Relaxed structures from a DFT study of Se on O's site in ZrO2 (P42/nmc)

They can include metastable forms and reference structures, such as a clean host or a free molecule. Learned potentials proposed many of the starting structures, and made any amorphous part.

A periodic cell (O39SeZr20), relaxed in r2SCAN:
60
Lattice="3.6008 7.2017 -5.2272 3.6008 7.2017 5.2272 7.2017 -3.6008 -5.2272" pbc="T T T"
O 9.693 2.513 -7.959
O 8.111 4.488 -7.648
Zr 6.348 4.466 -6.559
Zr 9.864 4.468 -6.457
O 6.691 6.249 -5.711
O 6.205 2.69 -5.511
O 9.844 6.279 -5.466
O 13.263 9.883 -5.48
O 9.978 2.665 -5.403
O 8.084 1.023 -4.953
O 8.149 4.422 -4.973
O 8.144 8.155 -5.026
O 4.465 4.516 -4.908
Se 4.652 7.954 -4.875
O 11.614 8.054 -4.892
Zr 8.029 6.326 -4.015
Zr 11.633 9.943 -4.003
Zr 4.54 2.633 -3.946
Zr 8.045 9.899 -3.914
Zr 8.092 -0.593 -3.812
Zr 8.131 2.779 -3.807
Zr 11.672 6.282 -3.846
Zr 4.343 5.955 -3.492
O 2.736 2.615 -2.89
O 6.293 2.736 -2.883
O 6.296 6.042 -2.909
O 9.802 6.214 -2.884
O 9.876 9.826 -2.871
O 6.366 -0.958 -2.813
O 9.942 2.708 -2.818
O 6.262 9.938 -2.803
O 4.647 0.882 -2.459
O 7.992 8.048 -2.43
O 8.112 0.961 -2.293
O 8.087 4.39 -2.339
O 8.127 11.736 -2.278
O 4.428 4.361 -2.167
O 4.455 7.782 -2.155
O 11.611 7.849 -2.246
Zr 2.828 0.903 -1.487
Zr 9.877 4.526 -1.39
Zr 9.773 8.096 -1.353
Zr 6.319 4.508 -1.258
Zr 6.323 0.889 -1.221
Zr 2.551 4.483 -1.209
Zr 6.244 8.134 -1.248
Zr 6.351 11.734 -1.23
O 6.263 6.328 -0.295
O 6.349 2.69 -0.249
O 2.776 2.752 -0.228
O 9.866 6.343 -0.246
O 6.283 9.916 -0.228
O 8.03 4.55 0.231
O 8.059 8.084 0.201
O 4.478 8.132 0.296
O 4.623 4.494 0.38
Zr 4.522 6.325 1.303
Zr 8.177 6.295 1.302
O 6.348 6.393 2.271
O 4.508 8.125 2.834

A periodic cell (O39SeZr20, charge -1, atomic moments summing to 0.7 μB), relaxed in r2SCAN:
60
Lattice="3.6008 7.2017 -5.2272 3.6008 7.2017 5.2272 7.2017 -3.6008 -5.2272" pbc="T T T"
O 9.8 2.543 -8.037
O 8.21 4.547 -7.662
Zr 6.433 4.546 -6.617
Zr 9.926 4.428 -6.473
O 6.059 2.811 -5.555
O 9.761 6.27 -5.625
O 13.14 9.898 -5.603
O 6.425 6.258 -5.512
O 9.939 2.633 -5.446
O 7.844 1.002 -5.105
O 8.106 4.413 -5.038
O 8.09 8.124 -5.018
O 11.562 8.029 -4.938
O 4.291 4.551 -4.835
Zr 8.071 6.288 -4.027
Zr 11.686 9.884 -4.031
Zr 4.516 2.683 -3.896
Zr 8.174 2.707 -3.868
Zr 11.744 6.279 -3.887
Zr 8.121 9.89 -3.936
Zr 8.355 -0.449 -3.783
Zr 4.522 6.068 -3.549
O 9.851 6.104 -3.058
O 6.414 -0.709 -2.988
O 6.291 2.633 -2.928
O 9.969 2.818 -2.888
O 9.916 9.929 -2.88
O 2.711 2.708 -2.804
O 6.369 6.171 -2.798
O 6.41 9.907 -2.694
O 8.067 8.056 -2.456
O 4.518 0.923 -2.4
O 8.011 4.379 -2.417
O 11.594 7.951 -2.358
O 8.165 1.036 -2.28
O 4.476 4.438 -2.182
O 8.145 11.839 -2.249
O 4.524 7.866 -2.15
Zr 9.829 4.531 -1.521
Zr 2.759 0.885 -1.358
Zr 6.304 0.885 -1.337
Zr 2.55 4.48 -1.286
Zr 9.799 8.203 -1.328
Zr 6.327 4.519 -1.19
Zr 6.333 8.135 -1.249
Zr 6.385 11.739 -1.21
O 9.482 6.357 -0.529
O 6.293 2.661 -0.276
O 2.76 2.777 -0.176
O 6.266 6.355 -0.232
O 6.22 9.913 -0.182
O 8.016 8.165 0.245
O 7.935 4.513 0.269
O 4.429 8.113 0.309
Se 0.702 0.939 0.376
O 4.673 4.503 0.386
Zr 4.582 6.315 1.337
Zr 8.223 6.317 1.251
O 6.386 6.338 2.358
O 4.565 8.12 2.836

A periodic cell (O39SeZr20, charge -1, atomic moments summing to 0.7 μB), relaxed in r2SCAN:
60
Lattice="3.6008 7.2017 -5.2272 3.6008 7.2017 5.2272 7.2017 -3.6008 -5.2272" pbc="T T T"
O 9.753 2.461 -8.015
O 8.157 4.48 -7.63
Zr 6.374 4.545 -6.566
Zr 9.903 4.555 -6.464
O 6.691 6.295 -5.659
O 13.145 9.895 -5.584
O 6.278 2.748 -5.536
O 9.84 6.339 -5.496
O 9.948 2.746 -5.413
O 8.146 1.021 -4.972
O 8.169 8.216 -5.023
O 8.169 4.487 -4.948
O 4.506 4.574 -4.94
Se 4.535 7.886 -4.872
O 11.583 8.081 -4.871
Zr 4.564 2.715 -3.967
Zr 8.09 6.408 -4.049
Zr 11.685 9.98 -4.02
Zr 8.144 -0.622 -3.86
Zr 8.16 2.791 -3.855
Zr 8.102 9.947 -3.911
Zr 11.688 6.331 -3.833
Zr 4.489 5.963 -3.349
O 6.351 2.437 -2.979
O 6.398 -0.959 -2.853
O 2.739 2.523 -2.947
O 9.971 2.682 -2.853
O 9.803 6.183 -2.894
O 9.933 9.836 -2.901
O 6.431 6.122 -2.806
O 6.308 9.882 -2.845
O 4.598 0.791 -2.397
O 8.08 8.099 -2.419
O 8.183 0.871 -2.29
O 4.539 4.089 -2.284
O 8.036 4.278 -2.309
O 8.153 11.668 -2.323
O 11.677 7.82 -2.223
O 4.51 7.848 -2.126
Zr 2.791 0.949 -1.444
Zr 9.835 4.542 -1.4
Zr 6.355 0.977 -1.281
Zr 9.864 8.146 -1.333
Zr 6.321 8.19 -1.267
Zr 6.392 11.773 -1.255
Zr 2.687 4.553 -1.205
Zr 6.302 4.627 -1.187
O 6.352 2.757 -0.272
O 9.886 6.371 -0.265
O 6.314 9.963 -0.25
O 2.745 2.75 -0.249
O 6.29 6.42 -0.2
O 8.039 4.616 0.248
O 8.115 8.126 0.201
O 4.546 4.553 0.308
O 4.472 8.191 0.298
Zr 4.534 6.415 1.297
Zr 8.183 6.373 1.325
O 6.328 6.316 2.316
O 4.494 8.11 2.825

A periodic cell (O39SeZr20, charge -2), relaxed in r2SCAN:
60
Lattice="3.6008 7.2017 -5.2272 3.6008 7.2017 5.2272 7.2017 -3.6008 -5.2272" pbc="T T T"
O 10.107 2.807 -7.876
O 8.327 4.639 -7.693
Zr 6.416 4.532 -6.694
Zr 10.015 4.492 -6.387
O 6.733 2.706 -5.828
O 9.826 6.395 -5.56
O 9.852 2.652 -5.436
O 6.28 6.224 -5.417
O 13.5 9.826 -5.443
O 4.778 4.173 -5.148
O 8.08 0.817 -5.02
O 8.173 4.569 -5.045
O 8.031 8.083 -5.042
O 11.393 8.279 -4.999
Zr 8.011 2.755 -4.052
Zr 8.235 9.926 -4.101
Zr 8.049 6.321 -3.977
Zr 11.649 6.526 -4.003
Zr 4.468 5.792 -3.929
Zr 4.212 2.669 -3.774
Zr 11.982 9.908 -3.831
Zr 8.405 -0.562 -3.577
O 6.24 2.435 -3.189
O 9.987 10.166 -3.117
O 6.36 -0.513 -3.047
O 9.773 2.816 -2.906
O 9.897 6.177 -2.932
O 6.2 6.397 -2.761
O 6.612 10.027 -2.683
O 2.451 2.552 -2.647
O 7.879 4.487 -2.497
O 8.207 8.115 -2.517
O 4.38 0.922 -2.423
O 11.667 8.184 -2.409
O 4.546 4.321 -2.333
O 8.117 11.963 -2.29
O 8.238 0.996 -2.231
O 4.603 8.626 -1.984
Zr 9.736 4.453 -1.487
Zr 6.272 0.963 -1.443
Zr 6.471 8.156 -1.356
Zr 2.669 0.875 -1.259
Zr 2.663 4.496 -1.31
Zr 9.888 8.071 -1.306
Zr 6.28 4.689 -1.18
Zr 6.448 11.653 -1.125
O 5.961 2.771 -0.567
O 9.421 6.31 -0.491
O 6.31 6.478 -0.162
O 2.812 2.78 -0.133
O 6.154 9.855 -0.107
O 8.143 8.295 0.128
O 7.981 4.403 0.17
O 4.548 4.63 0.276
Se 0.611 0.991 0.519
O 4.243 8.164 0.503
Zr 8.19 6.332 1.262
Zr 4.464 6.372 1.439
O 6.384 6.283 2.36
O 4.461 7.807 3.053

A periodic cell (O39SeZr20, charge +4), relaxed in r2SCAN:
60
Lattice="3.6008 7.2017 -5.2272 3.6008 7.2017 5.2272 7.2017 -3.6008 -5.2272" pbc="T T T"
Se 10.43 3.965 -9.502
O 10.047 2.238 -8.242
O 8.12 4.421 -7.72
Zr 6.321 4.576 -6.554
Zr 9.873 4.619 -6.442
O 9.695 2.699 -5.665
O 6.324 2.778 -5.484
O 9.878 6.375 -5.394
O 7.354 -1.887 -5.338
O 6.159 6.469 -5.258
O 7.938 0.83 -5.073
O 8.045 4.659 -5.118
O 8.194 8.218 -5.057
O 4.507 4.369 -5.009
O 11.8 8.015 -5.008
Zr 8.037 2.755 -4.078
Zr 8.135 6.463 -3.993
Zr 4.541 2.515 -3.879
Zr 11.734 6.245 -3.894
Zr 8.062 9.946 -3.896
Zr 11.658 9.721 -3.83
Zr 8.225 -0.643 -3.728
Zr 4.869 5.787 -3.658
O 9.863 2.849 -3.059
O 6.327 2.337 -2.957
O 6.321 -0.793 -2.827
O 9.836 6.296 -2.751
O 9.862 9.923 -2.789
O 2.693 2.722 -2.746
O 6.371 9.948 -2.664
O 7.877 4.328 -2.608
O 6.471 6.296 -2.562
O 4.426 0.882 -2.381
O 4.508 8.135 -2.441
O 11.642 8.11 -2.436
O 8.073 8.166 -2.447
O 8.072 11.813 -2.352
O 8.248 0.935 -2.349
O 4.7 4.242 -2.293
Zr 9.707 4.456 -1.765
Zr 9.864 8.281 -1.376
Zr 2.7 0.979 -1.319
Zr 6.361 0.981 -1.336
Zr 2.719 4.454 -1.305
Zr 6.283 8.058 -1.312
Zr 6.37 11.54 -1.175
Zr 6.421 4.615 -1.086
O 9.726 2.827 -0.363
O 6.535 2.771 -0.157
O 2.65 2.656 -0.051
O 8.274 4.947 -0.126
O 6.364 9.74 -0.09
O 6.22 6.401 -0.008
O 4.462 4.52 0.238
O 8.392 7.92 0.183
O 4.354 8.102 0.194
Zr 4.548 6.313 1.373
Zr 8.056 6.288 1.441
O 6.323 6.271 2.542
O 4.543 8.067 2.784

A periodic cell (O39SeZr20, charge +1, atomic moments summing to 0.8 μB), relaxed in r2SCAN:
60
Lattice="3.6008 7.2017 -5.2272 3.6008 7.2017 5.2272 7.2017 -3.6008 -5.2272" pbc="T T T"
O 9.955 2.609 -8.066
O 8.256 4.58 -7.689
Zr 6.45 4.552 -6.626
Zr 9.976 4.485 -6.467
O 6.432 2.764 -5.578
O 9.953 6.314 -5.589
O 9.838 2.678 -5.517
O 13.349 9.841 -5.515
O 6.214 6.26 -5.363
O 8.13 4.583 -5.072
O 8.072 0.902 -5.003
O 8.09 8.047 -5.037
O 4.462 4.315 -4.915
O 11.556 8.133 -4.917
Se 7.698 -2.606 -4.719
Zr 8.027 2.799 -4.013
Zr 11.639 6.347 -3.952
Zr 8.2 9.835 -4.011
Zr 8.01 6.311 -3.907
Zr 11.789 9.915 -3.929
Zr 4.4 2.589 -3.767
Zr 4.583 5.914 -3.784
Zr 8.416 -0.52 -3.611
O 6.388 -0.593 -3.04
O 6.28 2.504 -2.977
O 9.827 2.88 -2.968
O 9.833 6.078 -3.016
O 9.932 10.035 -2.908
O 2.601 2.618 -2.741
O 6.237 6.37 -2.718
O 6.58 10.05 -2.671
O 7.825 4.472 -2.499
O 8.126 8.096 -2.455
O 4.483 0.909 -2.369
O 11.643 8.066 -2.367
O 8.239 1.017 -2.251
O 4.483 4.381 -2.265
O 4.565 8.435 -2.198
O 8.161 11.999 -2.187
Zr 9.622 4.471 -1.49
Zr 6.338 0.913 -1.365
Zr 2.778 0.872 -1.284
Zr 2.59 4.478 -1.257
Zr 9.864 8.175 -1.309
Zr 6.371 8.142 -1.241
Zr 6.432 11.676 -1.17
Zr 6.235 4.587 -1.136
O 9.454 6.366 -0.546
O 6.179 2.708 -0.312
O 6.311 6.375 -0.156
O 2.758 2.725 -0.109
O 6.166 9.903 -0.126
O 8.007 4.464 0.185
O 8.07 8.215 0.208
O 4.533 4.554 0.376
O 4.424 8.076 0.393
Zr 8.209 6.323 1.234
Zr 4.532 6.318 1.458
O 6.401 6.366 2.413
O 4.46 7.98 3.205

A periodic cell (O39SeZr20, charge +5, atomic moments summing to 0.8 μB), relaxed in r2SCAN:
60
Lattice="3.6008 7.2017 -5.2272 3.6008 7.2017 5.2272 7.2017 -3.6008 -5.2272" pbc="T T T"
Se 9.956 4.327 -9.553
O 9.928 2.437 -7.998
O 8.02 4.444 -7.721
Zr 9.878 4.496 -6.452
Zr 6.279 4.614 -6.481
O 9.973 6.34 -5.606
O 13.592 10.049 -5.568
O 9.746 2.657 -5.469
O 7.489 -1.979 -5.413
O 6.305 2.777 -5.373
O 6.137 6.498 -5.291
O 8.085 4.621 -5.123
O 7.909 0.82 -5.017
O 4.467 4.455 -4.97
O 11.797 8.086 -4.981
O 8.279 8.211 -5
Zr 8.021 2.732 -4.024
Zr 11.779 6.221 -3.98
Zr 8.102 6.407 -3.961
Zr 4.548 2.648 -3.881
Zr 8.306 -0.74 -3.771
Zr 8.087 9.938 -3.841
Zr 4.642 6.074 -3.702
Zr 11.613 9.661 -3.647
O 6.301 -1.202 -3.22
O 9.871 2.659 -2.935
O 9.885 6.246 -2.909
O 6.289 2.587 -2.725
O 2.761 2.719 -2.749
O 6.393 6.258 -2.691
O 9.832 9.822 -2.655
O 6.408 9.937 -2.653
O 8.002 4.39 -2.626
O 4.589 8.079 -2.476
O 4.535 0.779 -2.359
O 8.118 0.805 -2.352
O 8.076 8.044 -2.387
O 11.637 8.017 -2.359
O 8.114 11.739 -2.37
O 4.605 4.459 -2.344
Zr 9.884 4.427 -1.85
Zr 2.733 0.958 -1.365
Zr 2.708 4.444 -1.268
Zr 6.397 4.527 -1.31
Zr 6.29 8.048 -1.294
Zr 9.836 8.233 -1.286
Zr 6.395 1.085 -1.167
Zr 6.35 11.639 -1.225
O 8.549 5.142 -0.232
O 6.28 6.262 -0.066
O 6.325 9.8 -0.122
O 2.659 2.607 -0.049
O 6.607 2.882 -0.045
O 4.408 8.028 0.134
O 4.427 4.443 0.211
O 8.276 8.031 0.23
Zr 4.497 6.227 1.284
Zr 7.9 6.397 1.426
O 6.231 6.297 2.546
O 4.602 8.098 2.657

A periodic cell (O95SeZr48), relaxed in r2SCAN:
144
Lattice="0 -7.2017 10.4544 7.2017 -10.8025 0 7.2017 10.8025 0" pbc="T T T"
O 4.504 0.881 0.246
O 8.044 4.489 0.243
O 8.014 8.071 0.25
Se 7.797 -9.859 0.343
O 8.01 -6.303 0.31
O 4.372 -6.232 0.289
O 4.484 -2.701 0.289
O 8.06 -2.697 0.291
O 11.576 -2.745 0.278
O 8.065 0.904 0.276
O 11.508 0.895 0.279
O 4.511 4.51 0.28
Zr 11.758 2.71 1.243
Zr 4.535 -4.486 1.344
Zr 8.129 -4.45 1.32
Zr 11.739 -4.51 1.322
Zr 4.566 -0.897 1.302
Zr 8.157 -0.892 1.317
Zr 11.774 -0.905 1.252
Zr 4.574 2.682 1.256
Zr 8.156 2.697 1.31
Zr 8.137 6.231 1.288
Zr 1.068 -1.206 1.487
Zr 8.275 -7.801 1.618
O 6.326 -7.927 2.337
O 2.711 -4.466 2.344
O 13.582 -0.955 2.324
O 6.338 -0.888 2.349
O 9.948 -0.871 2.343
O 6.336 2.726 2.322
O 9.945 2.705 2.339
O 6.359 6.374 2.311
O 6.338 -4.497 2.37
O 9.922 -4.471 2.361
O 10.076 -7.956 2.474
O 2.8 -0.922 2.452
O 8.141 4.516 2.829
O 4.503 -6.233 2.905
O 4.557 -2.72 2.917
O 8.136 -2.671 2.875
O 11.731 -2.681 2.877
O 4.537 0.916 2.858
O 8.146 0.918 2.874
O 11.803 0.925 2.86
O 4.581 4.639 2.898
O 8.167 -6.21 3.001
O 0.973 -2.722 2.962
O 8.2 -9.72 3.061
Zr 6.37 -9.883 3.948
Zr 2.718 -6.303 3.907
Zr 6.352 -2.683 3.933
Zr 9.944 -2.656 3.896
Zr 13.51 -2.685 3.927
Zr 6.349 0.912 3.906
Zr 9.984 0.914 3.876
Zr 6.359 4.518 3.907
Zr 6.279 -6.273 3.956
Zr 10.035 -6.244 3.984
Zr 2.795 -2.709 4.003
Zr 2.799 0.914 3.993
O 13.534 -4.484 4.916
O 9.921 -0.873 4.944
O 6.311 2.715 4.902
O 9.916 2.705 4.949
O 6.342 -11.68 4.957
O 6.324 -8.086 4.971
O 9.915 -8.068 5.022
O 2.731 -4.521 4.985
O 6.292 -4.466 4.985
O 9.936 -4.439 4.984
O 2.72 -0.884 5.014
O 6.29 -0.887 4.952
O 8.115 4.508 5.425
O 4.515 -9.887 5.482
O 4.538 -6.303 5.498
O 8.11 -6.267 5.547
O 11.7 -6.277 5.474
O 0.935 -2.692 5.537
O 4.479 -2.694 5.52
O 8.1 -2.672 5.481
O 11.74 -2.662 5.465
O 4.507 0.912 5.485
O 8.086 0.908 5.477
O 8.107 -9.895 5.588
Zr 4.51 -8.104 6.534
Zr 11.612 -8.094 6.52
Zr 0.893 -4.509 6.513
Zr 8.073 -4.463 6.541
Zr 11.627 -4.449 6.51
Zr 8.076 -0.879 6.52
Zr 11.685 -0.878 6.531
Zr 8.094 2.718 6.494
Zr 8.084 -11.694 6.571
Zr 8.085 -8.074 6.556
Zr 4.504 -4.5 6.552
Zr 4.467 -0.885 6.555
O 13.456 -4.569 7.463
O 9.879 -0.853 7.546
O 6.25 2.765 7.459
O 6.273 -11.715 7.58
O 9.881 -11.738 7.604
O 9.854 -8.181 7.607
O 2.705 -8.07 7.564
O 6.291 -8.111 7.592
O 2.696 -4.529 7.593
O 6.297 -4.476 7.585
O 9.855 -4.419 7.574
O 6.282 -0.886 7.554
O 0.883 -6.313 7.998
O 11.519 -6.302 8.004
O 4.48 -9.895 8.106
O 4.517 -6.289 8.089
O 8.079 -6.301 8.12
O 4.478 -2.708 8.115
O 11.664 -2.668 8.067
O 8.07 -2.646 8.099
O 4.458 0.865 8.074
O 8.066 0.972 8.094
O 8.06 -13.573 8.15
O 8.065 -9.963 8.166
Zr 13.35 -6.304 8.883
Zr 6.244 -13.477 9.144
Zr 2.675 -9.891 9.122
Zr 2.698 -6.301 9.087
Zr 6.281 -2.698 9.144
Zr 9.878 -2.686 9.133
Zr 6.248 0.877 9.109
Zr 6.276 -9.913 9.165
Zr 9.88 -9.927 9.168
Zr 6.293 -6.316 9.154
Zr 9.84 -6.309 9.206
Zr 2.682 -2.721 9.156
O 5.852 -15.269 9.955
O 13.119 -8.141 9.982
O 6.256 -11.701 10.208
O 9.816 -11.748 10.203
O 2.701 -8.129 10.215
O 6.278 -8.109 10.196
O 9.804 -8.125 10.189
O 2.768 -4.484 10.23
O 6.261 -4.51 10.171
O 9.813 -4.475 10.173
O 6.244 -0.898 10.164
O 9.808 -0.868 10.156

A periodic cell (O95SeZr48, charge +2), relaxed in r2SCAN:
144
Lattice="0 -7.2017 10.4544 7.2017 -10.8025 0 7.2017 10.8025 0" pbc="T T T"
O 11.601 0.865 0.232
O 8.031 7.953 0.236
O 4.394 -6.254 0.288
O 7.996 -6.244 0.28
O 11.576 -2.77 0.263
O 4.455 -2.716 0.281
O 8.064 -2.681 0.254
O 4.447 0.865 0.253
O 8.06 0.889 0.264
O 8.044 4.437 0.285
O 4.488 4.486 0.286
Se 7.806 -9.879 0.464
Zr 4.528 -4.502 1.335
Zr 11.757 -4.533 1.321
Zr 8.137 -4.403 1.323
Zr 11.776 -0.966 1.278
Zr 4.555 -0.945 1.33
Zr 8.157 -0.905 1.326
Zr 4.574 2.696 1.302
Zr 11.752 2.718 1.268
Zr 8.148 6.157 1.347
Zr 8.155 2.66 1.356
Zr 1.069 -1.332 1.473
Zr 8.294 -7.705 1.596
O 6.349 -7.954 2.325
O 13.596 -0.994 2.321
O 9.945 -0.891 2.343
O 6.352 6.345 2.33
O 2.726 -4.505 2.37
O 6.333 -4.512 2.361
O 9.936 -4.49 2.358
O 6.335 -0.899 2.351
O 6.333 2.683 2.353
O 9.945 2.667 2.363
O 10.056 -7.965 2.495
O 2.78 -0.981 2.456
O 11.802 0.891 2.836
O 8.165 -9.787 2.871
O 4.498 -6.288 2.904
O 4.556 -2.724 2.905
O 8.135 -2.695 2.862
O 11.731 -2.682 2.866
O 4.511 0.884 2.853
O 8.141 0.883 2.869
O 8.141 4.484 2.934
O 4.598 4.582 2.898
O 8.167 -6.192 2.999
O 0.97 -2.785 2.959
Zr 6.362 -9.884 3.905
Zr 6.347 -2.731 3.934
Zr 9.949 -2.699 3.899
Zr 13.505 -2.684 3.932
Zr 6.329 0.856 3.898
Zr 9.979 0.871 3.879
Zr 2.745 -6.325 3.974
Zr 6.277 -6.296 3.955
Zr 10.048 -6.265 3.998
Zr 2.799 -2.717 4.006
Zr 2.76 0.908 3.966
Zr 6.345 4.488 3.982
O 6.324 -11.663 4.944
O 13.572 -4.483 4.941
O 9.948 -0.926 4.946
O 6.351 2.653 4.939
O 6.312 -8.107 4.957
O 9.933 -8.085 5.02
O 2.682 -4.524 5.013
O 6.255 -4.502 4.993
O 9.972 -4.466 4.997
O 2.723 -0.881 4.998
O 6.261 -0.938 4.958
O 9.867 2.656 4.974
O 4.483 -9.896 5.474
O 8.127 -9.892 5.479
O 4.48 -6.329 5.495
O 8.11 -6.287 5.533
O 11.748 -6.303 5.465
O 0.916 -2.652 5.51
O 4.442 -2.729 5.531
O 8.094 -2.719 5.472
O 11.776 -2.694 5.47
O 8.093 0.81 5.454
O 4.507 0.9 5.47
O 8.089 4.478 5.673
Zr 8.074 -8.098 6.531
Zr 11.635 -8.115 6.535
Zr 11.655 -4.48 6.536
Zr 0.86 -4.422 6.502
Zr 8.058 -0.959 6.55
Zr 4.453 -0.895 6.522
Zr 11.664 -0.899 6.502
Zr 8.059 2.574 6.47
Zr 8.066 -11.652 6.555
Zr 4.449 -8.122 6.552
Zr 4.455 -4.526 6.574
Zr 8.068 -4.497 6.55
O 13.489 -4.759 7.505
O 6.29 2.886 7.518
O 6.245 -11.697 7.57
O 9.876 -11.732 7.594
O 6.282 -8.165 7.568
O 9.838 -8.225 7.592
O 2.612 -7.923 7.603
O 2.613 -4.718 7.633
O 6.289 -4.477 7.584
O 9.847 -4.42 7.582
O 6.247 -0.953 7.567
O 9.881 -0.908 7.562
O 11.432 -6.33 7.982
O 8.04 -13.589 8.111
O 8.051 -9.982 8.119
O 4.414 -9.846 8.097
O 4.585 -6.324 8.075
O 8.069 -6.321 8.096
O 4.411 -2.811 8.124
O 8.061 -2.662 8.13
O 11.695 -2.742 8.068
O 4.49 0.899 8.063
O 8.05 0.919 8.07
Zr 6.246 -9.898 9.127
Zr 9.873 -9.927 9.141
O 0.805 -6.291 9.071
Zr 13.106 -6.327 9.076
Zr 6.242 -2.744 9.141
Zr 9.889 -2.729 9.134
Zr 6.246 0.823 9.139
Zr 6.245 -13.456 9.168
Zr 2.645 -9.95 9.156
Zr 2.903 -6.323 9.199
Zr 6.328 -6.328 9.17
Zr 9.783 -6.323 9.212
Zr 2.641 -2.722 9.175
O 5.922 -15.254 10.027
O 13.221 -8.205 10.075
O 6.228 -11.679 10.193
O 9.81 -11.747 10.188
O 6.244 -8.114 10.197
O 9.828 -8.126 10.192
O 6.227 -4.543 10.191
O 9.852 -4.512 10.203
O 6.208 -0.945 10.168
O 9.838 -0.919 10.176
O 2.634 -8.178 10.257
O 2.696 -4.472 10.293

A periodic cell (O95SeZr48, charge +4), relaxed in r2SCAN:
144
Lattice="0 -7.2017 10.4544 7.2017 -10.8025 0 7.2017 10.8025 0" pbc="T T T"
O 8.097 -2.693 0.224
O 4.57 0.937 0.156
O 11.715 0.897 0.2
O 4.632 -6.404 0.278
O 8.087 -6.242 0.271
O 4.432 -2.754 0.257
O 11.719 -2.712 0.319
Se 1.76 0.207 0.3
O 8.099 0.848 0.259
O 8.082 4.437 0.302
O 4.576 4.518 0.259
O 8.2 8.026 0.321
Zr 11.579 -0.892 1.248
Zr 4.474 -4.579 1.303
Zr 8.046 -4.438 1.3
Zr 4.56 -0.935 1.286
Zr 8.097 -0.945 1.33
Zr 4.458 2.732 1.267
Zr 8.043 2.655 1.343
Zr 8.013 -7.889 1.44
Zr 11.653 -4.512 1.36
Zr 11.628 2.669 1.379
Zr 8.051 6.16 1.365
Zr 0.481 -1.342 1.702
O 2.569 -0.856 2.081
O 9.847 -8.213 2.31
O 9.811 -4.636 2.337
O 6.227 -8.054 2.436
O 2.675 -4.484 2.369
O 6.262 -4.521 2.366
O 9.879 -0.961 2.384
O 6.313 -0.931 2.363
O 6.246 2.645 2.36
O 9.845 2.696 2.364
O 6.263 6.214 2.385
O 13.149 -1.102 2.605
O 7.903 -10.05 2.723
O 4.463 -2.62 2.84
O 4.452 0.781 2.842
O 11.648 0.927 2.834
O 8.052 -6.382 2.888
O 4.422 -6.3 2.853
O 8.071 -2.734 2.853
O 8.07 0.866 2.881
O 4.453 4.416 2.883
O 11.586 -2.987 2.997
O 0.795 -2.82 3.017
O 8.057 4.467 2.954
Zr 2.614 0.888 3.844
Zr 6.208 -6.307 3.925
Zr 9.882 -6.306 3.949
Zr 2.713 -2.766 3.926
Zr 6.26 -2.678 3.898
Zr 6.239 0.871 3.901
Zr 9.855 0.862 3.933
Zr 6.202 -9.897 3.967
Zr 2.666 -6.325 3.969
Zr 9.827 -2.74 3.96
Zr 6.23 4.443 3.956
Zr 13.311 -2.762 4.101
O 2.572 -0.916 4.814
O 9.843 -8.136 4.918
O 6.247 -4.479 4.943
O 9.87 2.657 4.942
O 6.24 -8.097 4.995
O 2.625 -4.491 4.966
O 9.911 -4.534 5.005
O 6.289 -0.911 4.979
O 9.939 -0.947 4.994
O 6.318 2.636 5.001
O 6.264 -11.692 5.056
O 13.469 -4.578 5.062
O 8.049 -9.893 5.413
O 4.467 -6.275 5.415
O 4.443 -2.659 5.432
O 4.48 -9.906 5.472
O 11.684 -6.365 5.487
O 8.056 -6.301 5.477
O 0.804 -2.682 5.517
O 8.1 -2.715 5.477
O 8.149 0.837 5.505
O 4.448 0.88 5.469
O 11.736 -2.733 5.592
O 8.101 4.484 5.68
Zr 4.64 -4.448 6.447
Zr 8.083 -11.661 6.519
Zr 4.546 -8.086 6.504
Zr 8.106 -8.118 6.496
Zr 11.732 -8.148 6.542
Zr 8.143 -4.517 6.524
Zr 0.906 -4.417 6.487
Zr 4.564 -0.889 6.534
Zr 11.735 -0.871 6.54
Zr 8.159 2.609 6.52
Zr 11.753 -4.577 6.591
Zr 8.151 -0.961 6.554
O 2.747 -7.688 7.441
O 9.935 -11.662 7.509
O 2.746 -4.584 7.508
O 6.38 -4.276 7.518
O 6.285 -11.717 7.633
O 6.341 -8.216 7.594
O 9.889 -8.157 7.551
O 9.902 -4.512 7.604
O 9.959 -0.915 7.639
O 6.35 -0.836 7.592
O 6.365 2.833 7.642
O 13.612 -4.755 7.672
O 4.85 -6.202 7.898
O 8.13 -13.545 8.098
O 8.111 -9.975 8.081
O 4.446 -9.842 8.081
O 8.098 -6.301 8.066
O 11.617 -6.334 8.063
O 4.515 -2.674 8.074
O 8.176 -2.629 8.135
O 4.575 0.959 8.129
O 8.194 1 8.14
O 11.797 -2.878 8.156
Zr 3.142 -6.057 8.874
Zr 6.296 -9.936 9.102
Zr 9.917 -9.91 9.1
O 1.05 -6.537 9.098
Zr 9.854 -6.313 9.136
Zr 9.967 -2.818 9.133
Zr 6.341 -2.707 9.143
Zr 2.741 -2.625 9.125
Zr 6.367 -13.552 9.221
Zr 2.739 -10.132 9.211
Zr 6.421 -6.36 9.238
Zr 13.32 -6.357 9.173
Zr 6.367 0.884 9.191
O 2.942 -8.068 9.966
O 2.775 -4.403 10.135
O 6.278 -11.718 10.196
O 9.928 -11.68 10.174
O 6.257 -8.153 10.232
O 9.916 -8.113 10.19
O 9.903 -4.554 10.225
O 6.351 -4.521 10.162
O 9.972 -1.058 10.238
O 6.371 -0.882 10.198
O 6.559 -15.468 10.312
O 13.527 -8.114 10.405
